Relaxed structures: HfAl2

In HfAl2, one Hf atom in 12 was replaced by Sc or Zr. All runs used one cell of 36 atoms, in which the atoms and the lattice relaxed.

Sc substituting for Hf in HfAl2 (P63/mmc), 1 in 12, relaxed in PBEsol (VASP):
{"group": "P31m", "cell": {"a": 9.029, "c": 8.656}, "sites": [["Al", "3c", 0, 0.1628, 0.2494], ["Al", "3c", 0, 0.3332, 0.0001], ["Al", "3c", 0, 0.3341, 0.4999], ["Al", "3c", 0, 0.5042, 0.7501], ["Al", "6d", 0.163, 0.8291, 0.7508], ["Al", "6d", 0.1704, 0.5042, 0.2497], ["Hf", "1a", 0, 0, 0.9366], ["Hf", "2b", "1/3", "2/3", 0.5646], ["Hf", "2b", "1/3", "2/3", 0.9349], ["Hf", "3c", 0, 0.6642, 0.4344], ["Hf", "3c", 0, 0.6668, 0.0648], ["Sc", "1a", 0, 0, 0.5655]]}

Zr substituting for Hf in HfAl2 (P63/mmc), 1 in 12, relaxed in PBEsol (VASP):
{"group": "P31m", "cell": {"a": 9.029, "c": 8.645}, "sites": [["Al", "3c", 0, 0.1626, 0.2497], ["Al", "3c", 0, 0.3333, 0], ["Al", "3c", 0, 0.3335, 0.4999], ["Al", "3c", 0, 0.504, 0.75], ["Al", "6d", 0.1628, 0.829, 0.7503], ["Al", "6d", 0.1708, 0.504, 0.2499], ["Hf", "1a", 0, 0, 0.9366], ["Hf", "2b", "1/3", "2/3", 0.5644], ["Hf", "2b", "1/3", "2/3", 0.9355], ["Hf", "3c", 0, 0.6657, 0.4352], ["Hf", "3c", 0, 0.6665, 0.0645], ["Zr", "1a", 0, 0, 0.5647]]}
